Relaxed structures: ScNbO4

One point defect at a time was put into ScNbO4: O vacancy (site 2 of 4); O vacancy (site 4 of 4); Sc vacancy. The perfect cell has 24 atoms. Its lattice was held, and the atoms relaxed.

A neutral O vacancy (site 2 of 4) in ScNbO4 (Pmc21), 24-atom cell, relaxed in PBE (Quantum ESPRESSO):
23
Lattice="-3.3458 5.3676 0 -3.3458 -5.3676 0 3.3458 0 7.4937" pbc="T T T"
O -3.211 -0.72 0.871
O -0.135 -0.72 0.871
O -3.405 -3.185 1.038
O -3.286 2.182 1.038
Nb -1.673 -2.109 1.257
Nb -1.673 3.265 1.312
Sc -3.356 0.607 2.456
Sc 0.01 0.607 2.456
O -5.019 -0.767 2.643
O -1.673 -3.36 2.885
O -1.673 1.864 2.914
O -3.33 0.708 4.552
O -0.016 0.708 4.552
O -0.029 -2.2 4.803
O 0.029 3.168 4.803
Nb -1.673 -3.277 5.062
Nb -1.673 2.038 5.066
Sc -3.362 -0.579 6.241
Sc 0.016 -0.579 6.241
O 1.673 0.8 6.421
O -1.673 0.783 6.463
O 1.673 -1.939 6.591
O -1.673 -1.884 6.707

A neutral O vacancy (site 4 of 4) in ScNbO4 (Pmc21), 24-atom cell, relaxed in PBE (Quantum ESPRESSO):
23
Lattice="-3.3458 5.3676 0 -3.3458 -5.3676 0 3.3458 0 7.4937" pbc="T T T"
O -3.346 -0.777 0.814
O -3.346 4.778 0.779
O -3.346 2.254 1.081
Nb -1.693 -2.029 1.358
Nb -1.653 3.339 1.358
Sc -3.346 0.619 2.442
Sc 0 0.575 2.499
O -1.688 -0.775 2.726
O -1.657 4.593 2.726
O -1.765 -3.46 2.827
O -1.581 1.907 2.827
O -3.346 0.744 4.526
O 0 0.719 4.585
O 0 -2.204 4.768
O 0 3.163 4.808
Nb -1.678 -3.317 5.07
Nb -1.667 2.051 5.07
Sc -3.346 -0.599 6.229
Sc 0 -0.627 6.207
O -1.683 0.76 6.429
O 1.683 0.76 6.429
O -1.646 -1.971 6.656
O 1.646 -1.971 6.656

A neutral Sc vacancy in ScNbO4 (Pmc21), 24-atom cell, spin-polarized, relaxed in PBE (Quantum ESPRESSO):
23
Lattice="-3.3458 5.3676 0 -3.3458 -5.3676 0 3.3458 0 7.4937" pbc="T T T"
O -3.346 -0.766 0.795
O -3.346 4.509 0.859
O -3.346 -3.193 1.028
O -3.346 2.108 1.018
Nb -1.631 -2.062 1.317
Nb -1.715 3.305 1.317
Sc -3.346 0.558 2.407
Sc 0 0.581 2.416
O -5.009 -0.729 2.668
O -1.683 -0.729 2.668
O -1.676 -3.39 2.882
O -1.67 1.977 2.882
O 0 0.753 4.504
O -3.346 0.882 4.494
O 0 -2.16 4.878
O 0 3.16 4.925
Nb -1.691 -3.317 5.107
Nb -1.655 2.05 5.107
Sc 0 -0.518 6.205
O -1.629 0.794 6.418
O 1.629 0.794 6.418
O -1.608 -2.005 6.697
O 1.608 -2.005 6.697
